Computed properties of PtIrSi2 (Pm)

This crystal was derived from PtNiSi2 (Pm; itself made from NiSi by substitution) by replacing Ni by Ir.

Structure relaxed by r2SCAN in the program VASP. Relaxed separately: the machine-learned potential PET-OMat-S.

Computing times, on virtual CPUs of a shared Intel Xeon server
Method | k-points | One run
r2SCAN (VASP) | 4×9×4 | not given
r2SCAN (GPAW) | 4×9×4 | 8.9 min on 8 CPUs
SCAN (VASP) | 4×9×4 | not given
PET-OMat-S | n/a | under 1 s on 1 CPU
One run is the wall time to compute the 16-atom cell from scratch, at fixed geometry with those k-points, plus any analysis of its bands, orbitals and charges, which differs between methods.

The density of states is a broadened average over interpolated bands, and can be 20% or more from the value at the Fermi level itself.

The crystal is monoclinic (Pm). Its primitive cell in POSCAR format:
PtIrSi2
1.0
8.1319 0 -0.0753
0 3.5521 0
-0.779 0 8.1336
Si Ir Pt
8 4 4
Direct
0.1275 0.5 0.6983
0.888 0 0.3034
0.696 0.5 0.6257
0.2957 0 0.3774
0.6115 0.5 0.1926
0.3851 0 0.7991
0.2061 0.5 0.13
0.7954 0 0.8789
0.0984 0.5 0.4018
0.3993 0.5 0.6021
0.397 0 0.097
0.6047 0.5 0.8999
0.8974 0 0.5987
0.6001 0 0.396
0.0957 0 0.8972
0.902 0.5 0.1021

At 0 K, PET-OMat-S finds no imaginary vibration in a supercell of 32 atoms.

Property | r2SCAN | PET-OMat-S
Formation energy (eV/atom) | −0.777 | −0.720
Volume per atom (Å³) | 14.67 | 14.91
Bulk modulus (GPa) | n/a | 197
Density of states within 0.4 eV of E_F (states/eV per atom) | 0.15 | n/a

It has no band gap in r2SCAN, and the states at the Fermi level are mainly Ir d and Pt d.